Relaxed structures: AgF2

Sheets with different numbers of (001) layers were taken from layered AgF2, stacked as in the bulk. Each sheet stands free in vacuum, and its atoms and in-plane lattice relaxed.

AgF2 (Pbca), relaxed in PBE+D3 (CP2K):
{"group": "Pbca", "cell": {"a": 5.262, "b": 5.64, "c": 5.699}, "sites": [["Ag", "4a", 0, 0, 0], ["F", "8c", 0.1754, 0.1846, 0.3758]]}

A sheet of AgF2 (Pbca), 1 layer, relaxed in PBE+D3(BJ) (Quantum ESPRESSO):
6
Lattice="3.9503 0 0 0 5.9962 0 0 0 14.4119" pbc="T T F"
F 2.444 1.162 6.289
F 3.481 4.16 6.289
Ag 0 0 7.206
Ag 1.975 2.998 7.206
F 0.469 1.836 8.123
F 1.506 4.834 8.123

A sheet of AgF2 (Pbca), 1 layer, relaxed in PBE+D3 (CP2K):
6
Lattice="3.9439 0 0 0 6.0192 0 0 0 14.4119" pbc="T T F"
F 2.431 1.163 6.293
F 3.485 4.173 6.293
Ag 0 0 7.206
Ag 1.972 3.01 7.206
F 0.459 1.846 8.119
F 1.513 4.856 8.119

A sheet of AgF2 (Pbca), 2 layers, relaxed in PBE+D3(BJ) (Quantum ESPRESSO):
12
Lattice="5.0488 0 0 0 5.7939 0 0 0 17.2576" pbc="T T F"
F 3.444 1.165 6.395
F 4.129 4.062 6.395
Ag 4.996 0.005 7.162
Ag 2.578 2.902 7.162
F 0.954 1.727 7.81
F 1.571 4.624 7.81
F 3.478 1.727 9.448
F 4.095 4.624 9.448
Ag 2.471 0.005 10.095
Ag 0.053 2.902 10.095
F 0.919 1.165 10.863
F 1.605 4.062 10.863

A sheet of AgF2 (Pbca), 2 layers, relaxed in PBE+D3 (CP2K):
12
Lattice="4.9663 0 0 0 5.7936 0 0 0 17.2576" pbc="T T F"
F 3.358 1.154 6.372
F 4.091 4.051 6.372
Ag 4.906 0.006 7.179
Ag 2.543 2.903 7.179
F 0.92 1.736 7.857
F 1.563 4.633 7.857
F 3.403 1.736 9.401
F 4.046 4.633 9.401
Ag 2.423 0.006 10.079
Ag 0.06 2.903 10.079
F 0.875 1.154 10.885
F 1.608 4.051 10.885
